Relaxed structures: B4N3As

Biaxial strain was applied to B4N3As in the (100) plane. Positive strain is tensile. Indices refer to the conventional cell of the ordered crystal (Pmm2). The atoms and the rest of the lattice relaxed, so that the only stress is the imposed one.

B4N3As (Pmm2), -0.5% biaxial strain in the (100) plane, relaxed in PBEsol (GPAW):
{"group": "Pmm2", "cell": {"a": 2.753, "b": 5.605, "c": 3.875}, "sites": [["As", "1b", 0, 0.5, 0.2493], ["B", "1c", 0.5, 0, 0.4811], ["B", "1d", 0.5, 0.5, 0.5881], ["B", "2g", 0, 0.2078, 0.9731], ["N", "1a", 0, 0, 0.2403], ["N", "2h", 0.5, 0.2233, 0.7474]]}

B4N3As (Pmm2), +0.5% biaxial strain in the (100) plane, relaxed in PBEsol (GPAW):
{"group": "Pmm2", "cell": {"a": 2.738, "b": 5.661, "c": 3.914}, "sites": [["As", "1b", 0, 0.5, 0.248], ["B", "1c", 0.5, 0, 0.4809], ["B", "1d", 0.5, 0.5, 0.5892], ["B", "2g", 0, 0.2075, 0.9736], ["N", "1a", 0, 0, 0.2398], ["N", "2h", 0.5, 0.2228, 0.7475]]}

B4N3As (Pmm2), +1% biaxial strain in the (100) plane, relaxed in PBEsol (GPAW):
{"group": "Pmm2", "cell": {"a": 2.727, "b": 5.689, "c": 3.933}, "sites": [["As", "1b", 0, 0.5, 0.2467], ["B", "1c", 0.5, 0, 0.4807], ["B", "1d", 0.5, 0.5, 0.5905], ["B", "2g", 0, 0.207, 0.9736], ["N", "1a", 0, 0, 0.2398], ["N", "2h", 0.5, 0.2223, 0.7475]]}

B4N3As (Pmm2), +1% biaxial strain in the (100) plane, other dimensions held, relaxed in PBEsol (GPAW):
{"group": "Pmm2", "cell": {"a": 2.746, "b": 5.689, "c": 3.933}, "sites": [["As", "1b", 0, 0.5, 0.248], ["B", "1c", 0.5, 0, 0.4811], ["B", "1d", 0.5, 0.5, 0.5884], ["B", "2g", 0, 0.2075, 0.9738], ["N", "1a", 0, 0, 0.2395], ["N", "2h", 0.5, 0.2227, 0.7477]]}
